Relaxed structures: FePtCoNi5

In FePtCoNi5, every Fe atom was replaced by Mn or Ru. Each began in the structure of FePtCoNi5, and the atoms and the lattice relaxed within its symmetry.

FePtCoNi5 (P4/mmm), spin-polarized, relaxed in r2SCAN+rVV10:
{"group": "P4/mmm", "cell": {"a": 3.557, "c": 7.139}, "sites": [["Co", "1c", 0.5, 0.5, 0], ["Fe", "1b", 0, 0, 0.5], ["Ni", "1d", 0.5, 0.5, 0.5], ["Ni", "4i", 0, 0.5, 0.2596], ["Pt", "1a", 0, 0, 0]]}

MnPtCoNi5 (P4/mmm), spin-polarized, relaxed in PBEsol:
{"group": "P4/mmm", "cell": {"a": 3.552, "c": 7.146}, "sites": [["Co", "1c", 0.5, 0.5, 0], ["Mn", "1b", 0, 0, 0.5], ["Ni", "1d", 0.5, 0.5, 0.5], ["Ni", "4i", 0, 0.5, 0.2558], ["Pt", "1a", 0, 0, 0]]}

MnPtCoNi5 (P4/mmm), spin-polarized, relaxed in r2SCAN+rVV10:
{"group": "P4/mmm", "cell": {"a": 3.566, "c": 7.219}, "sites": [["Co", "1c", 0.5, 0.5, 0], ["Mn", "1b", 0, 0, 0.5], ["Ni", "1d", 0.5, 0.5, 0.5], ["Ni", "4i", 0, 0.5, 0.2535], ["Pt", "1a", 0, 0, 0]]}

MnPtCoNi5 (P4/mmm), spin-polarized, relaxed in HSE06:
{"group": "P4/mmm", "cell": {"a": 3.653, "c": 7.251}, "sites": [["Co", "1c", 0.5, 0.5, 0], ["Mn", "1b", 0, 0, 0.5], ["Ni", "1d", 0.5, 0.5, 0.5], ["Ni", "4i", 0, 0.5, 0.254], ["Pt", "1a", 0, 0, 0]]}

RuPtCoNi5 (P4/mmm), spin-polarized, relaxed in PBEsol:
{"group": "P4/mmm", "cell": {"a": 3.567, "c": 7.175}, "sites": [["Co", "1c", 0.5, 0.5, 0], ["Ni", "1d", 0.5, 0.5, 0.5], ["Ni", "4i", 0, 0.5, 0.2556], ["Pt", "1a", 0, 0, 0], ["Ru", "1b", 0, 0, 0.5]]}

RuPtCoNi5 (P4/mmm), spin-polarized, relaxed in r2SCAN+rVV10:
{"group": "P4/mmm", "cell": {"a": 3.589, "c": 7.247}, "sites": [["Co", "1c", 0.5, 0.5, 0], ["Ni", "1d", 0.5, 0.5, 0.5], ["Ni", "4i", 0, 0.5, 0.2545], ["Pt", "1a", 0, 0, 0], ["Ru", "1b", 0, 0, 0.5]]}

RuPtCoNi5 (P4/mmm), spin-polarized, relaxed in HSE06:
{"group": "P4/mmm", "cell": {"a": 3.674, "c": 7.258}, "sites": [["Co", "1c", 0.5, 0.5, 0], ["Ni", "1d", 0.5, 0.5, 0.5], ["Ni", "4i", 0, 0.5, 0.2559], ["Pt", "1a", 0, 0, 0], ["Ru", "1b", 0, 0, 0.5]]}
